Crystal record: Sn2ZrSe4Te2 (P-3m1)

Sn2ZrSe4Te2 was built from Hf2ZrSe4Te2 (P-3m1; itself made from HfSe2 by substitution) by replacing Hf by Sn.

Method
We optimised the atoms and lattice with plane-wave r2SCAN+D3(BJ) in VASP, keeping the symmetry. We then ran the hybrid HSE06+D3(BJ) (VASP) and LDA (GPAW) on the result. For comparison we relaxed it with rev-vdW-DF2 (VASP).

Computing times, on virtual CPUs of a shared Intel Xeon server
Method | k-points | One run
r2SCAN+D3(BJ) (VASP) | 9×9×2 | not given
r2SCAN+D3(BJ) (GPAW) | 9×9×2 | 4.1 min on 4 CPUs
rev-vdW-DF2 (VASP) | 9×9×2 | not given
LDA (GPAW) | 9×9×2 | 3 min on 2 CPUs
r2SCAN (VASP) | 9×9×2 | not given
HSE06+D3(BJ) (VASP) | 8×8×2 | not given
One run is the wall time to compute the 9-atom cell from scratch, at fixed geometry with those k-points, plus any analysis of its bands, orbitals and charges, which differs between methods. HSE06+D3(BJ) (VASP) takes its exact exchange from every second k-point along each axis.

HSE06+D3(BJ) tends to make a metal's bands too wide and its moments too large, so a GGA is often nearer to measurement. The density of states is a broadened average over interpolated bands, and can be 20% or more from the value at the Fermi level itself.

Structure
Trigonal, P-3m1 (No. 164), with a = 3.898 Å, c = 19.223 Å
Se 2d (2/3, 1/3, 0.2361), 2d (1/3, 2/3, 0.0790)
Zr 1a (0, 0, 0)
Te 2d (1/3, 2/3, 0.4126)
Sn 2c (0, 0, 0.3171)

Properties
Formation energy (eV/atom): r2SCAN+D3(BJ) gives −0.685, rev-vdW-DF2 gives −0.568
Volume per atom (Å³): r2SCAN+D3(BJ) gives 28.10, rev-vdW-DF2 gives 27.71
Density of states at E_F (states/eV per atom): r2SCAN+D3(BJ) gives 0.17, HSE06+D3(BJ) gives 0.10, rev-vdW-DF2 gives 0.33, LDA gives 0.26

It has no band gap in r2SCAN+D3(BJ). It has none in HSE06+D3(BJ) either. VdW-DF2 in the program VASP disagrees on the volume per atom, giving 32.12 Å³.